Relaxed structures: Ga4Al4NP7

In Ga4Al4NP7, one Ga atom in 8 (site 1 of 4) was replaced by Zn, Cd or In. All runs used one cell of 32 atoms, in which the atoms and the lattice relaxed.

Ga4Al4NP7 (P1), relaxed in r2SCAN:
32
Lattice="0.5661 -3.7927 -6.5099 -0.566 -3.7928 6.51 -12.3778 1.8965 -0.0184" pbc="T T T"
Ga -5.445 -3.793 -4.853
N -3.467 -3.793 -4.621
Al -8.836 -1.896 -4.122
P -6.475 -1.896 -3.924
Al -12.041 -3.793 -3.249
Al -12.041 0 -3.249
P -9.694 -3.793 -3.06
Al -3.003 -3.793 -2.732
P -0.656 -3.793 -2.302
Ga -6.048 -1.896 -1.642
P -3.738 -5.689 -1.447
P -3.738 -1.896 -1.447
Al -9.202 -3.793 -0.774
Al -9.202 0 -0.774
P -6.857 -3.793 -0.551
P -6.857 0 -0.551
Ga -0.165 -3.793 -0.019
Ga -0.165 0 -0.019
P -10.178 -5.689 0.185
P -10.178 -1.896 0.185
Ga -3.344 -5.689 0.982
Ga -3.345 -1.896 0.982
P -0.993 -5.689 1.072
P -0.993 -1.896 1.072
Ga -6.011 -3.793 1.657
N -4.034 -3.793 1.889
Al -9.402 -1.896 2.388
P -7.041 -1.896 2.586
P -10.26 -3.793 3.45
Al -3.569 -3.793 3.778
P -1.222 -3.793 4.208
Ga -6.614 -1.896 4.868

Ga4Al4NP7 (started in P1), relaxed in PBEsol (doubtful: it relaxed to a cell whose proportions differ from the given one's by over 8%):
{"group": "Cm", "cell": {"a": 24.706, "b": 3.784, "c": 6.522, "beta": 94.85}, "sites": [["Al", "2a", 0.131, 0, 0.4196], ["Al", "2a", 0.3711, 0.5, 0.6324], ["Al", "2a", 0.3744, 0, 0.1157], ["Al", "2a", 0.4972, 0, 0.4956], ["Ga", "2a", 0.0074, 0, 0.003], ["Ga", "2a", 0.1318, 0.5, 0.8472], ["Ga", "2a", 0.2367, 0, 0.7445], ["Ga", "2a", 0.2501, 0.5, 0.251], ["N", "2a", 0.1561, 0, 0.7107], ["P", "2a", 0.0347, 0, 0.3537], ["P", "2a", 0.0365, 0.5, 0.8343], ["P", "2a", 0.1559, 0.5, 0.2206], ["P", "2a", 0.275, 0.5, 0.602], ["P", "2a", 0.2788, 0, 0.0824], ["P", "2a", 0.4017, 0, 0.4674], ["P", "2a", 0.4112, 0.5, 0.9697]]}

Ga4Al4NP7 (started in P1), relaxed in r2SCAN+D4:
{"group": "Cm", "cell": {"a": 24.672, "b": 3.779, "c": 6.512, "beta": 94.87}, "sites": [["Al", "2a", 0.1309, 0, 0.419], ["Al", "2a", 0.3713, 0.5, 0.6314], ["Al", "2a", 0.3744, 0, 0.1165], ["Al", "2a", 0.4976, 0, 0.4961], ["Ga", "2a", 0.0069, 0, 0.0028], ["Ga", "2a", 0.1317, 0.5, 0.8482], ["Ga", "2a", 0.2369, 0, 0.7445], ["Ga", "2a", 0.25, 0.5, 0.251], ["N", "2a", 0.1562, 0, 0.7095], ["P", "2a", 0.0346, 0, 0.3534], ["P", "2a", 0.0364, 0.5, 0.8349], ["P", "2a", 0.156, 0.5, 0.221], ["P", "2a", 0.2752, 0.5, 0.6016], ["P", "2a", 0.2789, 0, 0.0831], ["P", "2a", 0.4022, 0, 0.4677], ["P", "2a", 0.4106, 0.5, 0.9694]]}

Ga4Al4NP7 (P1), relaxed in HSE06:
32
Lattice="0.5682 -3.7901 -6.5112 -0.5678 -3.7906 6.5115 -12.3944 1.8958 -0.0162" pbc="T T T"
Ga -5.448 -3.79 -4.851
N -3.471 -3.79 -4.625
Al -8.849 -1.895 -4.122
P -6.487 -1.895 -3.926
Al -12.054 -3.789 -3.246
Al -12.054 0.001 -3.246
P -9.707 -3.79 -3.057
Al -3.007 -3.79 -2.737
P -0.659 -3.79 -2.306
Ga -6.056 -1.895 -1.643
P -3.741 -5.685 -1.449
P -3.741 -1.895 -1.449
Al -9.211 -3.79 -0.771
Al -9.211 0.001 -0.771
P -6.866 -3.79 -0.548
P -6.866 0 -0.548
Ga -0.165 -3.79 -0.019
Ga -0.165 0 -0.02
P -10.19 -5.685 0.186
P -10.191 -1.895 0.186
Ga -3.35 -5.685 0.988
Ga -3.351 -1.895 0.988
P -0.996 -5.685 1.077
P -0.996 -1.895 1.077
Ga -6.016 -3.79 1.66
N -4.039 -3.791 1.887
Al -9.417 -1.895 2.389
P -7.055 -1.895 2.585
P -10.275 -3.79 3.455
Al -3.575 -3.79 3.775
P -1.227 -3.79 4.206
Ga -6.624 -1.895 4.868

Zn substituting for Ga (site 1 of 4) in Ga4Al4NP7 (P1), 1 in 8, relaxed in r2SCAN:
32
Lattice="0.5715 -3.7583 -6.4995 -0.5686 -3.7809 6.5129 -12.4382 1.8896 -0.0193" pbc="T T T"
Ga -5.454 -3.763 -4.844
N -3.486 -3.764 -4.61
Al -8.873 -1.878 -4.13
P -6.51 -1.877 -3.912
P -9.751 -3.756 -3.045
Al -3.006 -3.764 -2.73
P -0.663 -3.767 -2.287
Ga -6.044 -1.883 -1.643
P -3.758 -5.65 -1.431
P -3.746 -1.876 -1.436
Al -9.242 -3.78 -0.759
Al -9.24 0.016 -0.762
P -6.891 -3.758 -0.542
P -6.888 -0.001 -0.546
Ga -0.173 -3.769 0.008
Zn -0.131 -0.004 -0.029
P -10.23 -5.649 0.201
P -10.239 -1.88 0.189
Ga -3.349 -5.637 0.998
Ga -3.346 -1.888 0.994
P -1.011 -5.671 1.078
P -1.01 -1.865 1.072
Ga -6.036 -3.772 1.66
N -4.071 -3.772 1.889
Al -9.459 -1.887 2.391
P -7.092 -1.885 2.589
Al -12.671 -3.762 3.262
Al -12.673 -0.018 3.25
P -10.319 -3.775 3.462
Al -3.569 -3.774 3.764
P -1.251 -3.773 4.216
Ga -6.631 -1.893 4.863

Zn substituting for Ga (site 1 of 4) in Ga4Al4NP7 (P1), 1 in 8, relaxed in PBEsol (doubtful: it relaxed to a cell whose proportions differ from the given one's by over 8%):
32
Lattice="0.5678 -3.7506 -6.488 -0.5655 -3.7646 6.4963 -12.4146 1.8826 -0.0224" pbc="T T T"
Ga -5.438 -3.753 -4.841
N -3.474 -3.754 -4.616
Al -8.852 -1.874 -4.136
P -6.494 -1.874 -3.914
P -9.722 -3.746 -3.042
Al -3.003 -3.754 -2.732
P -0.665 -3.756 -2.285
Ga -6.033 -1.877 -1.646
P -3.747 -5.634 -1.428
P -3.735 -1.872 -1.43
Al -9.227 -3.769 -0.754
Al -9.224 0.017 -0.756
P -6.88 -3.748 -0.541
P -6.876 -0.003 -0.543
Ga -0.191 -3.758 0.008
Zn -0.149 -0.003 -0.029
P -10.24 -5.633 0.191
P -10.239 -1.875 0.181
Ga -3.344 -5.625 0.999
Ga -3.342 -1.885 0.998
P -1.01 -5.661 1.074
P -1.009 -1.852 1.071
Ga -6.016 -3.758 1.649
N -4.055 -3.757 1.869
Al -9.434 -1.879 2.372
P -7.072 -1.878 2.574
Al -12.637 -3.744 3.25
Al -12.638 -0.018 3.243
P -10.288 -3.762 3.451
Al -3.563 -3.759 3.747
P -1.25 -3.759 4.213
Ga -6.617 -1.883 4.847

Zn substituting for Ga (site 1 of 4) in Ga4Al4NP7 (P1), 1 in 8, relaxed in r2SCAN+D4:
32
Lattice="0.569 -3.7403 -6.4748 -0.5654 -3.7686 6.4916 -12.3982 1.8832 -0.022" pbc="T T T"
Ga -5.435 -3.745 -4.828
N -3.472 -3.747 -4.596
Al -8.843 -1.868 -4.118
P -6.489 -1.867 -3.9
P -9.717 -3.738 -3.034
Al -2.996 -3.748 -2.719
P -0.662 -3.751 -2.277
Ga -6.025 -1.875 -1.639
P -3.744 -5.625 -1.422
P -3.733 -1.867 -1.428
Al -9.212 -3.764 -0.754
Al -9.21 0.017 -0.759
P -6.87 -3.741 -0.538
P -6.866 0 -0.544
Ga -0.176 -3.754 0.01
Zn -0.133 -0.006 -0.028
P -10.201 -5.625 0.201
P -10.21 -1.871 0.187
Ga -3.34 -5.615 0.998
Ga -3.337 -1.879 0.992
P -1.01 -5.649 1.078
P -1.009 -1.856 1.071
Ga -6.014 -3.758 1.653
N -4.054 -3.758 1.881
Al -9.425 -1.88 2.38
P -7.067 -1.878 2.578
Al -12.628 -0.019 3.237
Al -12.626 -3.747 3.252
P -10.282 -3.76 3.451
Al -3.557 -3.76 3.752
P -1.247 -3.759 4.204
Ga -6.609 -1.887 4.845

Zn substituting for Ga (site 1 of 4) in Ga4Al4NP7 (P1), 1 in 8, relaxed in HSE06:
32
Lattice="0.5669 -3.7661 -6.4936 -0.5659 -3.7785 6.5009 -12.4645 1.8879 -0.0271" pbc="T T T"
Ga -5.471 -3.77 -4.842
N -3.501 -3.774 -4.614
Al -8.889 -1.884 -4.132
P -6.528 -1.884 -3.916
Al -12.119 -3.779 -3.249
P -9.772 -3.764 -3.05
Al -3.023 -3.771 -2.735
P -0.673 -3.772 -2.292
Ga -6.061 -1.886 -1.647
P -3.769 -5.657 -1.443
P -3.754 -1.881 -1.445
Al -9.252 -3.783 -0.763
Al -9.249 0.013 -0.765
P -6.9 -0.005 -0.55
P -6.905 -3.763 -0.55
Ga -0.167 -3.772 0.007
Zn -0.12 -0.002 -0.026
P -10.239 -5.657 0.187
P -10.257 -1.884 0.178
Ga -3.368 -5.639 0.992
Ga -3.365 -1.888 0.992
P -1.024 -5.668 1.082
P -1.022 -1.873 1.079
Ga -6.051 -3.774 1.652
N -4.084 -3.774 1.875
Al -9.475 -1.888 2.38
P -7.109 -1.886 2.576
Al -12.687 -3.768 3.251
P -10.337 -3.779 3.448
Al -3.587 -3.775 3.749
P -1.26 -3.774 4.189
Ga -6.647 -1.891 4.851

Cd substituting for Ga (site 1 of 4) in Ga4Al4NP7 (P1), 1 in 8, spin-polarized, relaxed in r2SCAN:
32
Lattice="0.563 -3.7991 -6.5108 -0.5636 -3.8037 6.5134 -12.5075 1.8996 -0.0356" pbc="T T T"
Ga -5.515 -3.809 -4.854
N -3.533 -3.817 -4.62
Al -8.891 -1.904 -4.116
P -6.532 -1.907 -3.913
Al -12.154 -3.781 -3.261
Al -12.16 -0.02 -3.262
P -9.807 -3.795 -3.068
Al -3.044 -3.806 -2.74
P -0.681 -3.803 -2.289
Ga -6.05 -1.901 -1.648
P -3.796 -5.702 -1.457
P -3.746 -1.899 -1.452
Al -9.256 -3.786 -0.784
Al -9.248 -0.018 -0.782
P -6.91 -3.781 -0.575
P -6.896 -0.021 -0.566
Ga -0.166 -3.801 0.002
P -10.112 -5.704 0.184
P -10.291 -1.902 0.175
Ga -3.425 -5.662 0.982
Ga -3.417 -1.909 0.993
P -1.087 -5.634 1.119
P -1.08 -1.97 1.121
Ga -6.117 -3.799 1.647
N -4.148 -3.798 1.873
Al -9.514 -1.903 2.385
P -7.143 -1.9 2.584
P -10.37 -3.812 3.446
Al -3.642 -3.799 3.744
P -1.292 -3.799 4.054
Ga -6.679 -1.903 4.864
Cd -0.642 -3.805 6.471

Cd substituting for Ga (site 1 of 4) in Ga4Al4NP7 (P1), 1 in 8, spin-polarized, relaxed in PBEsol (doubtful: it relaxed to a cell whose proportions differ from the given one's by over 8%):
32
Lattice="0.5591 -3.7902 -6.4946 -0.5583 -3.7904 6.4948 -12.4808 1.8964 -0.0414" pbc="T T T"
Ga -5.497 -3.796 -4.848
N -3.521 -3.798 -4.624
Al -8.868 -1.896 -4.118
P -6.513 -1.899 -3.912
Al -12.117 -3.769 -3.255
Al -12.125 -0.018 -3.255
P -9.774 -3.783 -3.063
Al -3.04 -3.794 -2.74
P -0.686 -3.794 -2.284
Ga -6.034 -1.894 -1.648
P -3.784 -5.686 -1.452
P -3.73 -1.892 -1.445
Al -9.239 -3.772 -0.78
Al -9.23 -0.018 -0.777
P -6.895 -3.768 -0.576
P -6.882 -0.02 -0.564
Ga -0.184 -3.791 0.005
P -10.12 -5.686 0.173
P -10.29 -1.894 0.167
Ga -3.42 -5.663 0.985
Ga -3.41 -1.913 0.996
P -1.084 -5.628 1.117
P -1.076 -1.954 1.12
Ga -6.095 -3.784 1.635
N -4.131 -3.781 1.852
Al -9.485 -1.894 2.365
P -7.119 -1.89 2.567
P -10.333 -3.797 3.433
Al -3.633 -3.785 3.726
P -1.288 -3.787 4.047
Ga -6.663 -1.894 4.846
Cd -0.656 -3.79 6.446

Cd substituting for Ga (site 1 of 4) in Ga4Al4NP7 (P1), 1 in 8, spin-polarized, relaxed in r2SCAN+D4:
32
Lattice="0.5606 -3.7862 -6.4883 -0.56 -3.7871 6.4889 -12.4664 1.8944 -0.0371" pbc="T T T"
Ga -5.495 -3.793 -4.841
N -3.519 -3.797 -4.608
Al -8.86 -1.896 -4.104
P -6.509 -1.898 -3.903
Al -12.11 -3.764 -3.251
Al -12.117 -0.02 -3.252
P -9.772 -3.78 -3.059
Al -3.033 -3.79 -2.732
P -0.68 -3.79 -2.281
Ga -6.028 -1.893 -1.644
P -3.781 -5.679 -1.452
P -3.73 -1.891 -1.446
Al -9.225 -3.769 -0.783
Al -9.217 -0.019 -0.78
P -6.887 -3.766 -0.576
P -6.874 -0.021 -0.565
Ga -0.169 -3.787 0.002
P -10.081 -5.681 0.18
P -10.262 -1.893 0.172
Ga -3.416 -5.648 0.978
Ga -3.407 -1.907 0.989
P -1.085 -5.614 1.115
P -1.078 -1.961 1.118
Ga -6.095 -3.781 1.637
N -4.131 -3.777 1.862
Al -9.48 -1.893 2.373
P -7.118 -1.889 2.571
P -10.331 -3.795 3.431
Al -3.628 -3.781 3.729
P -1.287 -3.784 4.038
Ga -6.656 -1.893 4.844
Cd -0.641 -3.787 6.445

In substituting for Ga (site 1 of 4) in Ga4Al4NP7 (P1), 1 in 8, relaxed in r2SCAN:
32
Lattice="0.5699 -3.8144 -6.5484 -0.5709 -3.8145 6.5484 -12.441 1.9057 -0.0157" pbc="T T T"
Ga -5.479 -3.82 -4.875
N -3.498 -3.822 -4.639
Al -8.853 -1.91 -4.112
P -6.492 -1.912 -3.927
Al -12.107 -3.813 -3.27
Al -12.11 -0.005 -3.269
P -9.753 -3.814 -3.074
Al -3.017 -3.818 -2.75
P -0.659 -3.816 -2.316
Ga -6.036 -1.908 -1.647
P -3.765 -5.722 -1.461
P -3.73 -1.907 -1.457
Al -9.217 -3.792 -0.786
Al -9.211 -0.025 -0.784
P -6.874 -3.802 -0.564
P -6.864 -0.014 -0.557
Ga -0.17 -3.814 -0.019
In -0.138 0 -0.029
P -10.071 -5.723 0.201
P -10.232 -1.908 0.192
Ga -3.398 -5.7 0.988
Ga -3.393 -1.923 0.996
P -1.057 -5.643 1.121
P -1.052 -1.986 1.123
Ga -6.077 -3.811 1.667
N -4.105 -3.81 1.898
Al -9.465 -1.908 2.412
P -7.096 -1.905 2.609
P -10.322 -3.818 3.476
Al -3.617 -3.812 3.781
P -1.266 -3.813 4.116
Ga -6.651 -1.908 4.899

In substituting for Ga (site 1 of 4) in Ga4Al4NP7 (P1), 1 in 8, relaxed in PBEsol (doubtful: it relaxed to a cell whose proportions differ from the given one's by over 8%):
32
Lattice="0.5671 -3.8054 -6.5339 -0.5669 -3.8058 6.5341 -12.4108 1.9032 -0.0195" pbc="T T T"
Ga -5.463 -3.81 -4.868
N -3.487 -3.812 -4.642
Al -8.828 -1.904 -4.112
P -6.472 -1.906 -3.926
Al -12.065 -3.799 -3.259
Al -12.07 -0.005 -3.259
P -9.716 -3.803 -3.067
Al -3.014 -3.809 -2.749
P -0.661 -3.808 -2.31
Ga -6.018 -1.903 -1.648
P -3.751 -5.708 -1.453
P -3.712 -1.902 -1.448
Al -9.195 -3.779 -0.781
Al -9.19 -0.026 -0.779
P -6.854 -3.791 -0.563
P -6.845 -0.014 -0.556
Ga -0.187 -3.806 -0.019
In -0.155 0 -0.034
P -10.061 -5.709 0.194
P -10.225 -1.902 0.187
Ga -3.394 -5.692 0.994
Ga -3.388 -1.917 1.002
P -1.057 -5.631 1.125
P -1.052 -1.98 1.127
Ga -6.058 -3.801 1.659
N -4.09 -3.8 1.881
Al -9.435 -1.902 2.396
P -7.073 -1.899 2.596
P -10.283 -3.808 3.468
Al -3.611 -3.802 3.769
P -1.263 -3.803 4.102
Ga -6.635 -1.903 4.885

In substituting for Ga (site 1 of 4) in Ga4Al4NP7 (P1), 1 in 8, relaxed in r2SCAN+D4:
32
Lattice="0.5682 -3.8008 -6.5258 -0.5691 -3.8003 6.5254 -12.3947 1.8987 -0.0149" pbc="T T T"
Ga -5.461 -3.806 -4.859
N -3.488 -3.81 -4.626
Al -8.82 -1.904 -4.098
P -6.468 -1.905 -3.915
Al -12.059 -3.798 -3.256
Al -12.062 -0.006 -3.255
P -9.715 -3.8 -3.062
Al -3.007 -3.804 -2.741
P -0.657 -3.803 -2.307
Ga -6.011 -1.901 -1.643
P -3.748 -5.701 -1.451
P -3.713 -1.9 -1.446
Al -9.184 -3.777 -0.783
Al -9.179 -0.027 -0.78
P -6.847 -3.788 -0.562
P -6.838 -0.014 -0.556
Ga -0.171 -3.8 -0.02
In -0.138 -0.001 -0.03
P -10.036 -5.703 0.2
P -10.198 -1.901 0.191
Ga -3.387 -5.68 0.987
Ga -3.38 -1.912 0.994
P -1.053 -5.623 1.118
P -1.047 -1.979 1.121
Ga -6.053 -3.798 1.66
N -4.087 -3.796 1.887
Al -9.43 -1.901 2.402
P -7.069 -1.899 2.599
P -10.282 -3.805 3.464
Al -3.605 -3.798 3.768
P -1.262 -3.799 4.101
Ga -6.624 -1.901 4.881

In substituting for Ga (site 1 of 4) in Ga4Al4NP7 (P1), 1 in 8, relaxed in HSE06:
32
Lattice="0.5717 -3.8122 -6.5489 -0.5776 -3.8077 6.5458 -12.4568 1.8953 -0.0084" pbc="T T T"
Ga -5.483 -3.821 -4.869
N -3.504 -3.822 -4.642
Al -8.867 -1.915 -4.111
P -6.506 -1.915 -3.927
Al -12.12 -3.817 -3.259
Al -12.121 -0.014 -3.258
P -9.766 -3.817 -3.068
Al -3.024 -3.817 -2.754
P -0.665 -3.812 -2.319
Ga -6.045 -1.911 -1.648
P -3.768 -5.719 -1.465
P -3.733 -1.909 -1.459
Al -9.227 -3.794 -0.78
Al -9.219 -0.031 -0.776
P -6.882 -3.803 -0.56
P -6.872 -0.018 -0.552
Ga -0.176 -3.81 -0.021
In -0.144 0 -0.03
P -10.097 -5.723 0.201
P -10.246 -1.912 0.194
Ga -3.407 -5.696 0.994
Ga -3.401 -1.92 1.004
P -1.063 -5.638 1.124
P -1.056 -1.982 1.128
Ga -6.084 -3.811 1.672
N -4.112 -3.808 1.894
Al -9.48 -1.911 2.412
P -7.112 -1.906 2.609
P -10.34 -3.819 3.48
Al -3.627 -3.809 3.777
P -1.274 -3.806 4.115
Ga -6.662 -1.909 4.898
